Relaxed structures: TiMo7

One point defect at a time was put into TiMo7: Mo-on-Ti antisite; Mo vacancy (site 4 of 4). The perfect cell has 32 atoms. Its lattice was held, and the atoms relaxed.

TiMo7 (P4/mmm), relaxed in r2SCAN+D3(BJ)-ATM:
{"group": "P4/mmm", "cell": {"a": 4.44, "c": 6.284}, "sites": [["Mo", "1b", 0, 0, 0.5], ["Mo", "1c", 0.5, 0.5, 0], ["Mo", "1d", 0.5, 0.5, 0.5], ["Mo", "4i", 0, 0.5, 0.2514], ["Ti", "1a", 0, 0, 0]]}

A neutral Mo-on-Ti antisite in TiMo7 (P4/mmm), 32-atom cell, relaxed in r2SCAN:
{"group": "I4/mmm", "cell": {"a": 8.899, "c": 12.603}, "sites": [["Mo", "2a", 0, 0, 0], ["Mo", "4d", 0, 0.5, 0.25], ["Mo", "4e", 0, 0, 0.2507], ["Mo", "8f", 0.25, 0.25, 0.25], ["Mo", "8h", 0.249, 0.249, 0.5], ["Mo", "16n", 0, 0.2486, 0.125], ["Mo", "16n", 0, 0.2506, 0.3739], ["Ti", "2b", 0, 0, 0.5], ["Ti", "4c", 0, 0.5, 0]]}

A neutral Mo-on-Ti antisite in TiMo7 (P4/mmm), 32-atom cell, relaxed in PBEsol:
{"group": "I4/mmm", "cell": {"a": 8.838, "c": 12.515}, "sites": [["Mo", "2a", 0, 0, 0], ["Mo", "4d", 0, 0.5, 0.25], ["Mo", "4e", 0, 0, 0.2507], ["Mo", "8f", 0.25, 0.25, 0.25], ["Mo", "8h", 0.2491, 0.2491, 0.5], ["Mo", "16n", 0, 0.2489, 0.1249], ["Mo", "16n", 0, 0.2506, 0.3742], ["Ti", "2b", 0, 0, 0.5], ["Ti", "4c", 0, 0.5, 0]]}

A neutral Mo-on-Ti antisite in TiMo7 (P4/mmm), 32-atom cell, relaxed in r2SCAN+D3(BJ)-ATM:
{"group": "I4/mmm", "cell": {"a": 8.88, "c": 12.569}, "sites": [["Mo", "2a", 0, 0, 0], ["Mo", "4d", 0, 0.5, 0.25], ["Mo", "4e", 0, 0, 0.2508], ["Mo", "8f", 0.25, 0.25, 0.25], ["Mo", "8h", 0.249, 0.249, 0.5], ["Mo", "16n", 0, 0.2487, 0.125], ["Mo", "16n", 0, 0.2506, 0.374], ["Ti", "2b", 0, 0, 0.5], ["Ti", "4c", 0, 0.5, 0]]}

A neutral Mo vacancy (site 4 of 4) in TiMo7 (P4/mmm), 32-atom cell, relaxed in r2SCAN:
{"group": "Imm2", "cell": {"a": 8.899, "b": 8.899, "c": 12.603}, "sites": [["Mo", "2a", 0, 0, 0.1227], ["Mo", "2a", 0, 0, 0.6213], ["Mo", "2a", 0, 0, 0.8753], ["Mo", "2b", 0, 0.5, 0.123], ["Mo", "2b", 0, 0.5, 0.3754], ["Mo", "2b", 0, 0.5, 0.6234], ["Mo", "2b", 0, 0.5, 0.875], ["Mo", "4c", 0.2483, 0.5, 0.501], ["Mo", "4c", 0.2498, 0.5, 0.0002], ["Mo", "4d", 0, 0.2461, 0.4978], ["Mo", "4d", 0, 0.2489, 0.9993], ["Mo", "4d", 0, 0.2498, 0.2505], ["Mo", "4d", 0, 0.252, 0.7491], ["Mo", "8e", 0.2483, 0.2501, 0.3767], ["Mo", "8e", 0.2498, 0.2505, 0.6248], ["Ti", "4c", 0.2416, 0, 0.2538], ["Ti", "4c", 0.25, 0, 0.7496]]}

A neutral Mo vacancy (site 4 of 4) in TiMo7 (P4/mmm), 32-atom cell, relaxed in PBEsol:
{"group": "Imm2", "cell": {"a": 8.838, "b": 8.838, "c": 12.515}, "sites": [["Mo", "2a", 0, 0, 0.1235], ["Mo", "2a", 0, 0, 0.3748], ["Mo", "2a", 0, 0, 0.6234], ["Mo", "2a", 0, 0, 0.8751], ["Mo", "2b", 0, 0.5, 0.1218], ["Mo", "2b", 0, 0.5, 0.3751], ["Mo", "2b", 0, 0.5, 0.6232], ["Mo", "4c", 0.2486, 0, 0.0009], ["Mo", "4c", 0.2499, 0.5, 0.0001], ["Mo", "4d", 0, 0.2482, 0.2493], ["Mo", "4d", 0, 0.2505, 0.7508], ["Mo", "4d", 0, 0.2511, 0.4994], ["Mo", "4d", 0, 0.2539, 0.9979], ["Mo", "8e", 0.2484, 0.25, 0.8762], ["Mo", "8e", 0.2498, 0.2496, 0.125], ["Ti", "4c", 0.2423, 0.5, 0.7535], ["Ti", "4c", 0.2499, 0, 0.7497]]}

A neutral Mo vacancy (site 4 of 4) in TiMo7 (P4/mmm), 32-atom cell, relaxed in r2SCAN+D3(BJ)-ATM:
{"group": "Imm2", "cell": {"a": 8.88, "b": 8.88, "c": 12.569}, "sites": [["Mo", "2a", 0, 0, 0.1229], ["Mo", "2a", 0, 0, 0.6213], ["Mo", "2a", 0, 0, 0.8753], ["Mo", "2b", 0, 0.5, 0.123], ["Mo", "2b", 0, 0.5, 0.3752], ["Mo", "2b", 0, 0.5, 0.6233], ["Mo", "2b", 0, 0.5, 0.8748], ["Mo", "4c", 0.2482, 0.5, 0.501], ["Mo", "4c", 0.2498, 0.5, 0.0002], ["Mo", "4d", 0, 0.2459, 0.4977], ["Mo", "4d", 0, 0.2488, 0.9994], ["Mo", "4d", 0, 0.2496, 0.2506], ["Mo", "4d", 0, 0.252, 0.7491], ["Mo", "8e", 0.2483, 0.2499, 0.3766], ["Mo", "8e", 0.2498, 0.2504, 0.6249], ["Ti", "4c", 0.2417, 0, 0.2537], ["Ti", "4c", 0.2499, 0.5, 0.2497]]}
